SrPdCu4 (F-43m)

SrPdCu4 was modelled from SrPdAu4 (F-43m) by replacing Au by Cu.

How was it computed?
Our DFT code relaxed the cell in r2SCAN, with our DFT code's soft PAW datasets, plane waves to 500 eV, Gaussian smearing of 0.1 eV. A copy was also relaxed with PBEsol (our DFT code), the hybrid HISS+SOC (our DFT code) and the machine-learned potential SevenNet-0.

Computing times, on virtual CPUs of a shared AMD EPYC server
Method | k-points | One run
r2SCAN (our DFT code) | 8×8×8 | 45 s on 1 CPU
r2SCAN (VASP) | 8×8×8 | not given
PBEsol (our DFT code) | 8×8×8 | 27 s on 1 CPU
MS0 (VASP) | 8×8×8 | not given
HSE06 (VASP) | 8×8×8 | not given
HISS+SOC (our DFT code) | 8×8×8 | 2.6 min on 16 CPUs
SevenNet-0 | n/a | under 1 s on 1 CPU
One run is the wall time to compute the 6-atom cell from scratch, at fixed geometry with those k-points, plus any analysis of its bands, orbitals and charges, which differs between methods. HSE06 (VASP) takes its exact exchange from every second k-point along each axis.

HISS+SOC tends to make a metal's bands too wide and its moments too large, so a GGA is often nearer to measurement. HISS is a doubly range-separated hybrid on PBE, with exact exchange only at middle range. The density of states is a broadened average over interpolated bands, and can be 20% or more from the value at the Fermi level itself.

Where are the atoms?
{"space_group": "F-43m (No. 216)", "abc_angstrom": [7.173, 7.173, 7.173], "angles": [90, 90, 90], "sites": [["Sr", "4a", 0, 0, 0], ["Pd", "4c", 0.25, 0.25, 0.25], ["Cu", "16e", 0.1235, 0.1235, 0.6235]]}

What does the calculation predict?
Property | r2SCAN | PBEsol | HISS+SOC | SevenNet-0
Formation energy (eV/atom) | −0.087 | −0.082 | n/a | −0.107
Volume per atom (Å³) | 15.38 | 14.98 | 16.01 | 15.71
Bulk modulus (GPa) | n/a | 106 | n/a | 97
Density of states at E_F (states/eV per atom) | 0.21 | 0.23 | 0.18 | n/a
Shear modulus (GPa) | n/a | 36 | n/a | 20
Debye temperature from elasticity (K) | n/a | 284 | n/a | 213
Highest phonon at Γ (cm⁻¹) | n/a | 262 | n/a | 270

It has no band gap in r2SCAN. It has none in HSE06 or HISS+SOC either.

What is known of its stability?
At 0 K, PBEsol finds no imaginary vibration at the zone centre.